Relaxed structures: Pb3ZnTe4

In Pb3ZnTe4, every Zn atom was replaced by Cd or Hg. Each began in the structure of Pb3ZnTe4, and the atoms and the lattice relaxed within its symmetry.

Pb3ZnTe4 (P-43m), unstable to distortion according to a learned potential, relaxed in LDA (SIESTA):
{"group": "P-43m", "cell": {"a": 6.887}, "sites": [["Pb", "3c", 0, 0.5, 0.5], ["Te", "4e", 0.2237, 0.2237, 0.2237], ["Zn", "1a", 0, 0, 0]]}

Pb3CdTe4 (P-43m), unstable to distortion according to a learned potential, relaxed in PBEsol (GPAW):
{"group": "P-43m", "cell": {"a": 7.013}, "sites": [["Cd", "1a", 0, 0, 0], ["Pb", "3c", 0, 0.5, 0.5], ["Te", "4e", 0.2329, 0.2329, 0.2329]]}

Pb3CdTe4 (P-43m), unstable to distortion according to a learned potential, relaxed in LDA (SIESTA):
{"group": "P-43m", "cell": {"a": 6.99}, "sites": [["Cd", "1a", 0, 0, 0], ["Pb", "3c", 0, 0.5, 0.5], ["Te", "4e", 0.2333, 0.2333, 0.2333]]}

Pb3HgTe4 (P-43m), unstable to distortion according to a learned potential, relaxed in PBEsol (GPAW):
{"group": "P-43m", "cell": {"a": 7.025}, "sites": [["Hg", "1a", 0, 0, 0], ["Pb", "3c", 0, 0.5, 0.5], ["Te", "4e", 0.234, 0.234, 0.234]]}

Pb3HgTe4 (P-43m), unstable to distortion according to a learned potential, relaxed in LDA (SIESTA):
{"group": "P-43m", "cell": {"a": 7.003}, "sites": [["Hg", "1a", 0, 0, 0], ["Pb", "3c", 0, 0.5, 0.5], ["Te", "4e", 0.234, 0.234, 0.234]]}

Pb3CdTe4 (P-43m), held on the lattice of Pb3ZnTe4, relaxed in r2SCAN (VASP):
{"group": "P-43m", "cell": {"a": 6.982}, "sites": [["Cd", "1a", 0, 0, 0], ["Pb", "3c", 0, 0.5, 0.5], ["Te", "4e", 0.2332, 0.2332, 0.2332]]}

Pb3CdTe4 (P-43m), held on the lattice of Pb3ZnTe4, relaxed in PBEsol (GPAW):
{"group": "P-43m", "cell": {"a": 6.895}, "sites": [["Cd", "1a", 0, 0, 0], ["Pb", "3c", 0, 0.5, 0.5], ["Te", "4e", 0.2328, 0.2328, 0.2328]]}

Pb3CdTe4 (P-43m), held on the lattice of Pb3ZnTe4, relaxed in LDA (SIESTA):
{"group": "P-43m", "cell": {"a": 6.887}, "sites": [["Cd", "1a", 0, 0, 0], ["Pb", "3c", 0, 0.5, 0.5], ["Te", "4e", 0.2332, 0.2332, 0.2332]]}
